Relaxed structures: HgZn2SeTe2

The amount of I in HgZn2SeTe2 was varied, by putting it in place of one Te atom (site 3 of 4) in cells of 24 and 12 atoms. In each cell the atoms and the lattice relaxed.

HgZn2SeTe2 (Cm), relaxed in PBEsol (our DFT code):
{"group": "Cm", "cell": {"a": 22.28, "b": 4.291, "c": 7.467, "beta": 109.28}, "sites": [["Hg", "2a", 0.2544, 0.5, 0.76], ["Hg", "2a", 0.4138, 0.5, 0.5791], ["Se", "2a", 0.371, 0, 0.3538], ["Se", "2a", 0.3803, 0.5, 0.8963], ["Te", "2a", 0.0371, 0.5, 0.2057], ["Te", "2a", 0.0468, 0, 0.7121], ["Te", "2a", 0.2069, 0, 0.5221], ["Te", "2a", 0.2077, 0.5, 0.0583], ["Zn", "2a", 0.0825, 0, 0.4091], ["Zn", "2a", 0.0829, 0.5, 0.9233], ["Zn", "2a", 0.2556, 0, 0.2505], ["Zn", "2a", 0.411, 0, 0.0798]]}

HgZn2SeTe2 (Cm), relaxed in BEEF-vdW (VASP):
{"group": "Cm", "cell": {"a": 22.909, "b": 4.413, "c": 7.701, "beta": 109.17}, "sites": [["Hg", "2a", 0.2544, 0.5, 0.7601], ["Hg", "2a", 0.4146, 0.5, 0.5796], ["Se", "2a", 0.37, 0, 0.3515], ["Se", "2a", 0.3808, 0.5, 0.8986], ["Te", "2a", 0.0371, 0.5, 0.2059], ["Te", "2a", 0.0476, 0, 0.7125], ["Te", "2a", 0.2069, 0, 0.5213], ["Te", "2a", 0.2074, 0.5, 0.0582], ["Zn", "2a", 0.0826, 0, 0.4079], ["Zn", "2a", 0.0827, 0.5, 0.9238], ["Zn", "2a", 0.2549, 0, 0.2495], ["Zn", "2a", 0.4109, 0, 0.081]]}

HgZn2SeTe2 (Cm), relaxed in HSE06 (our DFT code):
{"group": "Cm", "cell": {"a": 22.533, "b": 4.342, "c": 7.544, "beta": 109.31}, "sites": [["Hg", "2a", 0.2541, 0.5, 0.7588], ["Hg", "2a", 0.4138, 0.5, 0.5792], ["Se", "2a", 0.3712, 0, 0.3557], ["Se", "2a", 0.3797, 0.5, 0.8947], ["Te", "2a", 0.0374, 0.5, 0.2056], ["Te", "2a", 0.0461, 0, 0.7116], ["Te", "2a", 0.2072, 0, 0.5241], ["Te", "2a", 0.2081, 0.5, 0.0574], ["Zn", "2a", 0.0825, 0, 0.4093], ["Zn", "2a", 0.0831, 0.5, 0.9227], ["Zn", "2a", 0.2556, 0, 0.2511], ["Zn", "2a", 0.4111, 0, 0.0798]]}

HgZn2SeTe2 (Cm), relaxed in optB88-vdW (SIESTA):
{"group": "Cm", "cell": {"a": 22.776, "b": 4.393, "c": 7.654, "beta": 109.29}, "sites": [["Hg", "2a", 0.2554, 0.5, 0.7635], ["Hg", "2a", 0.413, 0.5, 0.5751], ["Se", "2a", 0.3709, 0, 0.3529], ["Se", "2a", 0.3811, 0.5, 0.8943], ["Te", "2a", 0.037, 0.5, 0.2068], ["Te", "2a", 0.0461, 0, 0.711], ["Te", "2a", 0.2074, 0.5, 0.0579], ["Te", "2a", 0.2081, 0, 0.5263], ["Zn", "2a", 0.0821, 0.5, 0.9234], ["Zn", "2a", 0.0833, 0, 0.4095], ["Zn", "2a", 0.2551, 0, 0.251], ["Zn", "2a", 0.4105, 0, 0.0783]]}

I substituting for Te (site 3 of 4) in HgZn2SeTe2 (Cm), 12.5% I, relaxed in r2SCAN (our DFT code):
24
Lattice="0.0007 -8.6777 -0.0021 -2.5888 4.3408 7.1913 -8.7745 2.1685 -7.0887" pbc="T T T"
Zn -7.414 -4.314 -5.231
Zn -7.414 -0.025 -5.233
Se -7.402 -4.376 -2.76
Se -7.409 0.031 -2.764
Te -3.801 -6.511 -2.552
Te -3.825 -2.166 -2.558
Zn -5.139 -4.352 -1.859
Zn -5.147 0.012 -1.855
Hg -8.681 2.164 -1.601
Hg -8.274 -2.174 -1.437
Te -5.04 -4.334 0.779
Te -5.022 -0.001 0.772
Te -1.196 -6.526 0.948
Te -1.198 -2.149 0.947
Se -9.061 -2.169 1.139
Se -9.023 2.171 1.103
Zn -2.546 -4.337 1.56
Zn -2.582 0 1.75
Hg -6.441 2.154 1.841
Hg -6.456 -2.149 1.851
I -2.7 -4.338 4.428
Te -2.628 0.007 4.429
Zn -3.927 -2.016 5.5
Zn -3.951 2.02 5.499

I substituting for Te (site 3 of 4) in HgZn2SeTe2 (Cm), 12.5% I, relaxed in PBEsol (our DFT code):
24
Lattice="0.0015 -8.6145 -0.0033 -2.5492 4.3104 7.1184 -8.7161 2.1524 -7.0435" pbc="T T T"
Zn -7.354 -4.284 -5.205
Zn -7.355 -0.027 -5.209
Se -7.357 -4.347 -2.737
Se -7.367 0.038 -2.745
Te -3.777 -6.464 -2.543
Te -3.8 -2.148 -2.54
Zn -5.098 -4.319 -1.842
Zn -5.112 0.013 -1.844
Hg -8.642 2.15 -1.622
Hg -8.26 -2.154 -1.491
Te -4.984 -4.304 0.771
Te -4.968 -0.002 0.759
Te -1.171 -6.48 0.943
Te -1.173 -2.131 0.942
Se -8.967 -2.153 1.081
Se -8.926 2.156 1.057
Zn -2.51 -4.305 1.566
Zn -2.546 0 1.726
Hg -6.397 -2.136 1.808
Hg -6.376 2.137 1.81
I -2.653 -4.305 4.389
Te -2.597 0.009 4.381
Zn -3.88 -2.012 5.441
Zn -3.902 2.018 5.442

I substituting for Te (site 3 of 4) in HgZn2SeTe2 (Cm), 12.5% I, relaxed in BEEF-vdW (VASP):
24
Lattice="0.0017 -8.8639 -0.0029 -2.646 4.4348 7.3514 -8.9819 2.2153 -7.2513" pbc="T T T"
Zn -7.583 -4.4 -5.354
Zn -7.583 -0.045 -5.356
Se -7.571 -4.466 -2.825
Se -7.574 0.028 -2.831
Te -3.898 -6.645 -2.595
Te -3.911 -2.211 -2.611
Zn -5.263 -4.433 -1.904
Zn -5.267 0.009 -1.903
Hg -8.913 2.205 -1.642
Hg -8.524 -2.218 -1.496
Te -5.14 -4.419 0.787
Te -5.125 -0.006 0.778
Te -1.218 -6.668 0.971
Te -1.216 -2.194 0.971
Se -9.212 2.215 1.129
Se -9.261 -2.22 1.157
Zn -2.592 -4.428 1.567
Zn -2.643 -0.003 1.783
Hg -6.588 -2.193 1.91
Hg -6.554 2.202 1.886
I -2.784 -4.425 4.521
Te -2.704 0.011 4.523
Zn -4.03 -2.041 5.633
Zn -4.05 2.053 5.637

I substituting for Te (site 3 of 4) in HgZn2SeTe2 (Cm), 12.5% I, relaxed in HSE06 (our DFT code):
24
Lattice="-0.0043 -8.7676 -0.0016 -2.5739 4.3838 7.1922 -8.795 2.1863 -7.1129" pbc="T T T"
Zn -7.4 -4.369 -5.263
Zn -7.397 -0.024 -5.265
Se -7.453 -4.423 -2.763
Se -7.444 0.036 -2.765
Te -3.827 -6.578 -2.565
Te -3.857 -2.195 -2.573
Zn -5.171 -4.403 -1.866
Zn -5.164 0.014 -1.859
Hg -8.673 2.189 -1.656
Hg -8.259 -2.191 -1.48
Te -5.057 -4.383 0.79
Te -5.034 -0.006 0.787
Te -1.201 -6.594 0.955
Te -1.2 -2.177 0.95
Se -9.006 2.187 1.047
Se -9.034 -2.196 1.097
Zn -2.543 -4.384 1.568
Hg -6.448 -2.177 1.841
Zn -2.572 -0.003 1.76
Hg -6.438 2.173 1.825
I -2.721 -4.39 4.435
Te -2.617 0.001 4.451
Zn -3.929 -2.042 5.501
Zn -3.957 2.033 5.496

I substituting for Te (site 3 of 4) in HgZn2SeTe2 (Cm), 12.5% I, relaxed in optB88-vdW (SIESTA):
24
Lattice="0.0021 -8.8724 -0.0048 -2.6245 4.4408 7.2855 -8.8509 2.2163 -7.1643" pbc="T T T"
Zn -7.444 -4.411 -5.299
Zn -7.441 -0.029 -5.296
Se -7.491 -4.474 -2.772
Se -7.513 0.038 -2.771
Te -3.829 -6.657 -2.608
Te -3.867 -2.204 -2.582
Zn -5.168 -4.453 -1.866
Zn -5.194 0.029 -1.864
Hg -8.724 2.223 -1.636
Hg -8.377 -2.224 -1.512
Te -5.113 -4.437 0.821
Te -5.103 -0.008 0.808
Te -1.214 -6.673 0.989
Te -1.209 -2.197 0.988
Se -9.179 -2.216 1.098
Se -9.119 2.222 1.081
Zn -2.568 -4.431 1.614
Hg -6.569 -2.208 1.841
Zn -2.615 -0.005 1.785
Hg -6.524 2.193 1.873
I -2.687 -4.434 4.523
Te -2.633 0.013 4.514
Zn -3.95 -2.063 5.591
Zn -3.98 2.075 5.591

I substituting for Te (site 3 of 4) in HgZn2SeTe2 (Cm), 25% I, relaxed in r2SCAN (our DFT code):
12
Lattice="0.0022 -4.3688 -0.0009 2.6859 -0.0028 -7.3643 8.6898 2.1813 7.1118" pbc="T T T"
Zn 4.118 -2.181 -5.437
Se 3.985 -2.198 -3.019
Te 7.557 -0.005 -2.839
Zn 6.221 -2.191 -2.116
Hg 3.211 -0.019 -1.534
Te 6.271 -2.184 0.56
Te 10.168 -0.001 0.744
Se 2.267 0.006 1.058
Zn 8.761 -2.186 1.29
Hg 4.876 0 1.704
I 8.571 -2.185 4.307
Zn 7.278 0 5.478

I substituting for Te (site 3 of 4) in HgZn2SeTe2 (Cm), 25% I, relaxed in PBEsol (our DFT code):
12
Lattice="0.0002 -4.3547 -0.0002 2.6198 -0.0004 -7.1944 8.7045 2.1772 7.0303" pbc="T T T"
Zn 4.036 -2.178 -5.327
Se 3.952 -2.178 -2.886
Te 7.509 0 -2.729
Zn 6.206 -2.178 -2.006
Hg 3.052 -0.001 -1.569
Te 6.283 -2.177 0.626
Te 10.143 0 0.837
Se 2.283 0 1.016
Zn 8.754 -2.178 1.399
Hg 4.87 0 1.666
I 8.582 -2.177 4.283
Zn 7.285 0 5.42

I substituting for Te (site 3 of 4) in HgZn2SeTe2 (Cm), 25% I, relaxed in BEEF-vdW (VASP):
12
Lattice="0 -4.444 -0.0003 2.789 -0.0004 -7.6024 8.9526 2.2225 7.3151" pbc="T T T"
Zn 4.353 -2.214 -5.573
Se 4.141 -2.228 -3.107
Te 7.806 0.003 -2.923
Zn 6.427 -2.217 -2.196
Hg 3.164 -0.009 -1.635
Te 6.48 -2.23 0.542
Te 10.526 0 0.751
Zn 9.048 -2.222 1.103
Se 2.393 0.005 1.091
Hg 5.08 -0.011 1.791
I 8.745 -2.218 4.5
Zn 7.46 0.01 5.685

I substituting for Te (site 3 of 4) in HgZn2SeTe2 (Cm), 25% I, relaxed in optB88-vdW (SIESTA):
12
Lattice="0.0012 -4.4663 0.0003 2.6906 -0.0002 -7.4022 8.8018 2.2301 7.1829" pbc="T T T"
Zn 4.17 -2.23 -5.467
Se 3.982 -2.239 -2.979
Te 7.633 -0.005 -2.856
Zn 6.299 -2.239 -2.091
Hg 3.154 -0.007 -1.608
Te 6.337 -2.237 0.613
Te 10.286 0 0.824
Se 2.271 0.002 0.997
Zn 8.87 -2.233 1.397
Hg 4.902 -0.004 1.681
I 8.737 -2.231 4.364
Zn 7.395 0.004 5.552
